Relaxed structures: CsRbF2

In CsRbF2, every Rb atom was replaced by Na, K or Ag. Each began in the structure of CsRbF2, and the atoms and the lattice relaxed within its symmetry.

CsKF2 (P4/mmm), held on the lattice of CsRbF2, relaxed in PBE (VASP):
{"group": "P4/mmm", "cell": {"a": 4.209, "c": 5.943}, "sites": [["Cs", "1a", 0, 0, 0], ["F", "1b", 0, 0, 0.5], ["F", "1c", 0.5, 0.5, 0], ["K", "1d", 0.5, 0.5, 0.5]]}
